Computed properties of HfZrCu (P4/nmm)

This crystal was derived from HfTiCu (P4/nmm) by replacing Ti by Zr.

Structure relaxed by r2SCAN in our DFT code. Relaxed separately: PBEsol (our DFT code).

Computing times, on virtual CPUs of a shared AMD EPYC server
Method | k-points | One run
r2SCAN (our DFT code) | 13×13×4 | 94 s on 1 CPU
PBEsol (our DFT code) | 13×13×4 | 48 s on 1 CPU
revTPSS (VASP) | 13×13×4 | not given
HSE06 (our DFT code) | 11×11×3 | 48 s on 6 CPUs
One run is the wall time to compute the 6-atom cell from scratch, at fixed geometry with those k-points, plus any analysis of its bands, orbitals and charges, which differs between methods.

The plasma energy is the unscreened one, from the bands' slopes on the Fermi surface, which was sampled on a fine grid of its own, and not on the k-mesh. It is not the plasmon's energy, which is shifted by transitions between bands. Among metals that have been measured, Drude fits to optical data mostly come within 10% of such values for simple and noble metals. They are up to about 40% lower for transition metals and their compounds, and lower still for strongly correlated ones. The mean over directions is a root mean square. Spin-orbit coupling can matter with Hf: in tests on metals with 5d elements, it lowered the plasma energy by 5% typically and 17% at most. The resistivity is only the part that phonons cause in a perfect, ordered crystal, by the Boltzmann equation with harmonic phonons and no thermal expansion. In tests, half of 74 compounds measured 1.1 to 2 times r2SCAN's value, or 1.2 to 2.1 times PBEsol's, in part from their defects. A quarter measured more, carbides often several times as much, and a few about a third less than was computed. Spin-orbit coupling is left out, and can matter with Hf: in tests with Ta, W, Re, Ir and Pt, leaving it out put the resistivity 4 to 36% low. The mean over directions is the inverse of the mean conductivity, and is near a polycrystal's value.

The crystal is tetragonal (P4/nmm). Its primitive cell in POSCAR format:
HfZrCu
1.0
3.1857 0 0
0 3.1857 0
0 0 11.1803
Zr Cu Hf
2 2 2
Direct
0.5 0 0.4025
0 0.5 0.5975
0.5 0 0.7578
0 0.5 0.2422
0.5 0 0.0929
0 0.5 0.9071

Property | Method and value
Formation energy (eV/atom) | r2SCAN gives −0.147, PBEsol gives −0.149
Volume per atom (Å³) | r2SCAN gives 18.91, PBEsol gives 18.39
Resistivity from phonons at 300 K (mean over directions), in μΩ cm | r2SCAN gives 32.7, PBEsol gives 28.0
Drude plasma energy (mean over directions), in eV | r2SCAN gives 3.53, PBEsol gives 3.80

It has no band gap in r2SCAN, and the states at the Fermi level are mainly Zr d and Hf d. It has none in HSE06 either. VdW-DF2 in the program VASP disagrees on the volume per atom, giving 20.27 Å³.

At 0 K, r2SCAN finds no imaginary vibration in a supercell of 192 atoms.